Computed properties of W5Ge4Si6 (Cm)

The starting structure is that of WSi2 (I4/mmm), with 2/5 of the Si replaced by Ge in one ordered arrangement.

Method
The geometry is from PBEsol (420 eV cutoff) under symmetry constraints. Values from the machine-learned potential MACE-MPA-0 follow a separate relaxation.

Computing times, on virtual CPUs of a shared Intel Xeon (Granite Rapids) server
Method | k-points | One run
PBEsol | 11×5×3 | 4 min on 2 CPUs
r2SCAN | 11×5×3 | 3.6 min on 2 CPUs
MACE-MPA-0 | n/a | under 1 s on 1 CPU
One run is the wall time to compute the 15-atom cell from scratch, at fixed geometry with those k-points, plus any analysis of its bands, orbitals and charges, which differs between methods.

The density of states is a broadened average over interpolated bands, and can be 20% or more from the value at the Fermi level itself.

Structure
data_W5Ge4Si6
_symmetry_space_group_name_H-M 'Cm'
_symmetry_Int_Tables_number 8
_cell_length_a 12.577
_cell_length_b 3.246
_cell_length_c 10.269
_cell_angle_alpha 90
_cell_angle_beta 90.05
_cell_angle_gamma 90
loop_
_atom_site_label
_atom_site_fract_x
_atom_site_fract_y
_atom_site_fract_z
Si1 0.8682 0 0.2022
Si2 0.1327 0 0.8009
Si3 0.6639 0 0.9996
Si4 0.5341 0 0.1945
Si5 0.936 0 0.6021
Si6 0.4662 0 0.8009
Ge1 0.7349 0 0.3966
Ge2 0.2669 0 0.6039
Ge3 0.0641 0 0.3998
Ge4 0.3333 0 0.9994
W1 0.0023 0 0.9998
W2 0.4008 0 0.3979
W3 0.7997 0 0.8004
W4 0.1999 0 0.1966
W5 0.5966 0 0.6053

Properties
Property | Method and value
Formation energy (eV/atom) | PBEsol gives −0.263, MACE-MPA-0 gives −0.181
Volume per atom (Å³) | PBEsol gives 13.97, MACE-MPA-0 gives 14.20
Bulk modulus (GPa) | MACE-MPA-0 gives 249
Density of states within 0.4 eV of E_F (states/eV per atom) | PBEsol gives 0.18

It has no band gap in PBEsol, and the states at the Fermi level are mainly W d.

Stability
At 0 K, MACE-MPA-0 finds no imaginary vibration in a supercell of 30 atoms.